Relaxed structures: Zr3Ti2N5

Biaxial strain was applied to Zr3Ti2N5 in the (100) plane. Positive strain is tensile. Indices refer to the conventional cell of the ordered crystal (C2/m). On the cubic axes of the simpler crystal in which Ti and Zr aren't told apart, (100) is of the type {310}. The atoms and the rest of the lattice relaxed, so that the only stress is the imposed one.

Zr3Ti2N5 (C2/m), -1.5% biaxial strain in the (100) plane, relaxed in PBE (Quantum ESPRESSO):
{"group": "C2/m", "cell": {"a": 9.959, "b": 4.418, "c": 6.954, "beta": 134.2}, "sites": [["N", "2b", 0, 0.5, 0], ["N", "4i", 0.0975, 0, 0.4062], ["N", "4i", 0.2025, 0.5, 0.8104], ["Ti", "4i", 0.1954, 0, 0.7992], ["Zr", "2a", 0, 0, 0], ["Zr", "4i", 0.0979, 0.5, 0.3994]]}

Zr3Ti2N5 (C2/m), -3% biaxial strain in the (100) plane, relaxed in PBE (Quantum ESPRESSO):
{"group": "C2/m", "cell": {"a": 9.888, "b": 4.351, "c": 6.848, "beta": 133.21}, "sites": [["N", "2b", 0, 0.5, 0], ["N", "4i", 0.0983, 0, 0.4072], ["N", "4i", 0.2028, 0.5, 0.811], ["Ti", "4i", 0.1963, 0, 0.8005], ["Zr", "2a", 0, 0, 0], ["Zr", "4i", 0.0984, 0.5, 0.4006]]}

Zr3Ti2N5 (C2/m), -4.5% biaxial strain in the (100) plane, relaxed in PBE (Quantum ESPRESSO):
{"group": "C2/m", "cell": {"a": 9.817, "b": 4.284, "c": 6.743, "beta": 132.15}, "sites": [["N", "2b", 0, 0.5, 0], ["N", "4i", 0.0992, 0, 0.4084], ["N", "4i", 0.2033, 0.5, 0.8116], ["Ti", "4i", 0.1974, 0, 0.8018], ["Zr", "2a", 0, 0, 0], ["Zr", "4i", 0.0987, 0.5, 0.4015]]}

Zr3Ti2N5 (C2/m), -4.5% biaxial strain in the (100) plane, other dimensions held, relaxed in PBE (Quantum ESPRESSO):
{"group": "C2/m", "cell": {"a": 9.753, "b": 4.284, "c": 6.742, "beta": 133.49}, "sites": [["N", "2b", 0, 0.5, 0], ["N", "4i", 0.0978, 0, 0.7877], ["N", "4i", 0.2033, 0.5, 0.594], ["Ti", "4i", 0.1971, 0, 0.5936], ["Zr", "2a", 0, 0, 0], ["Zr", "4i", 0.0986, 0.5, 0.7956]]}
